Relaxed structures: ScInAl2O6

In ScInAl2O6, every In atom was replaced by Ga or Y. Each began in the structure of ScInAl2O6, and the atoms and the lattice relaxed within its symmetry.

ScYAl2O6 (R3), held on the lattice of ScInAl2O6, relaxed in PBEsol (VASP):
{"group": "R3", "cell": {"a": 5.11, "c": 13.253}, "sites": [["Al", "3a", 0, 0, 0.352], ["Al", "3a", 0, 0, 0.8486], ["O", "9b", 0.0642, 0.3406, 0.4259], ["O", "9b", 0.0948, 0.7485, 0.923], ["Sc", "3a", 0, 0, 0.1346], ["Y", "3a", 0, 0, 0.6182]]}
